Relaxed structures: Y3As2Bi

In Y3As2Bi, every As atom was replaced by P or Sb. Each began in the structure of Y3As2Bi, and the atoms and the lattice relaxed within its symmetry.

Y3P2Bi (P-3m1), relaxed in PBEsol (VASP):
{"group": "P-3m1", "cell": {"a": 4.035, "c": 20.791}, "sites": [["Bi", "2d", "1/3", "2/3", 0.1736], ["P", "1a", 0, 0, 0], ["P", "1b", 0, 0, 0.5], ["P", "2d", "1/3", "2/3", 0.6542], ["Y", "2c", 0, 0, 0.2736], ["Y", "2d", "1/3", "2/3", 0.4244], ["Y", "2d", "1/3", "2/3", 0.9257]]}

Y3Sb2Bi (P-3m1), relaxed in PBEsol (VASP):
{"group": "P-3m1", "cell": {"a": 4.348, "c": 21.386}, "sites": [["Bi", "2d", "1/3", "2/3", 0.1678], ["Sb", "1a", 0, 0, 0], ["Sb", "1b", 0, 0, 0.5], ["Sb", "2d", "1/3", "2/3", 0.6646], ["Y", "2c", 0, 0, 0.2539], ["Y", "2d", "1/3", "2/3", 0.418], ["Y", "2d", "1/3", "2/3", 0.9179]]}

Y3P2Bi (P-3m1), held on the lattice of Y3As2Bi, relaxed in r2SCAN (VASP):
{"group": "P-3m1", "cell": {"a": 4.207, "c": 20.966}, "sites": [["Bi", "2d", "1/3", "2/3", 0.1724], ["P", "1a", 0, 0, 0], ["P", "1b", 0, 0, 0.5], ["P", "2d", "1/3", "2/3", 0.6559], ["Y", "2c", 0, 0, 0.2701], ["Y", "2d", "1/3", "2/3", 0.4232], ["Y", "2d", "1/3", "2/3", 0.9237]]}

Y3P2Bi (P-3m1), held on the lattice of Y3As2Bi, relaxed in PBEsol (VASP):
{"group": "P-3m1", "cell": {"a": 4.145, "c": 20.787}, "sites": [["Bi", "2d", "1/3", "2/3", 0.1734], ["P", "1a", 0, 0, 0], ["P", "1b", 0, 0, 0.5], ["P", "2d", "1/3", "2/3", 0.6547], ["Y", "2c", 0, 0, 0.2731], ["Y", "2d", "1/3", "2/3", 0.4242], ["Y", "2d", "1/3", "2/3", 0.9252]]}
